Tetragonal Hf10ZnCd from first principles

Hf10ZnCd was built from Hf5Zn (P4/mmm) by replacing 50% of the Zn by Cd in an ordered pattern.

How was it computed?
The DFT code relaxed the cell in r2SCAN, with the DFT code's soft PAW datasets, plane waves to 500 eV, Gaussian smearing of 0.1 eV. A copy was also relaxed with the hybrid HSE06 and PBEsol.

Computing times, on virtual CPUs of a shared AMD EPYC server
Method | k-points | One run
r2SCAN | 8×8×8 | 2.6 min on 2 CPUs
PBEsol | 8×8×8 | 85 s on 2 CPUs
r2SCAN+SOC | 8×8×8 | 1.7 min on 8 CPUs
HSE06 | 8×8×8 | 2.8 min on 16 CPUs
HSEsol | 8×8×8 | 2.1 min on 16 CPUs
One run is the wall time to compute the 12-atom cell from scratch, at fixed geometry with those k-points, plus any analysis of its bands, orbitals and charges, which differs between methods.

HSE06 tends to make a metal's bands too wide and its moments too large, so a GGA is often nearer to measurement. The density of states is a broadened average over interpolated bands, and can be 20% or more from the value at the Fermi level itself.

What does the calculation predict?
Property | r2SCAN | HSE06 | PBEsol
Formation energy (eV/atom) | −0.011 | 0.007 | −0.018
Volume per atom (Å³) | 21.53 | 21.99 | 20.79
Bulk modulus (GPa) | n/a | n/a | 108
Density of states within 0.4 eV of E_F (states/eV per atom) | 1.02 | 0.80 | 1.10
Shear modulus (GPa) | n/a | n/a | 45
Debye temperature from elasticity (K) | n/a | n/a | 225

It has no band gap in r2SCAN, and the states at the Fermi level are mainly Hf d. It has none in HSE06 or HSEsol either.

What is known of its stability?
At 0 K, r2SCAN finds no imaginary vibration at the zone centre. Its r2SCAN energy of mixing from Hf5Zn and Hf5Cd in the P4/mmm structure is +16 meV/atom.

Where are the atoms?
The crystal is tetragonal (I4/mmm). Its primitive cell in POSCAR format:
Hf10ZnCd
1.0
-3.173 3.173 0
-3.173 -3.173 0
3.173 0 12.8311
Cd Zn Hf
1 1 10
Direct
0.25 0.75 0.5
0.75 0.25 0.5
0 0 0
0.5 0.5 0
0.1723 0.1723 0.3446
0.6723 0.6723 0.3446
0.3277 0.3277 0.6554
0.8277 0.8277 0.6554
0.0886 0.5886 0.1772
0.5882 0.0882 0.1764
0.4114 0.9114 0.8228
0.9118 0.4118 0.8236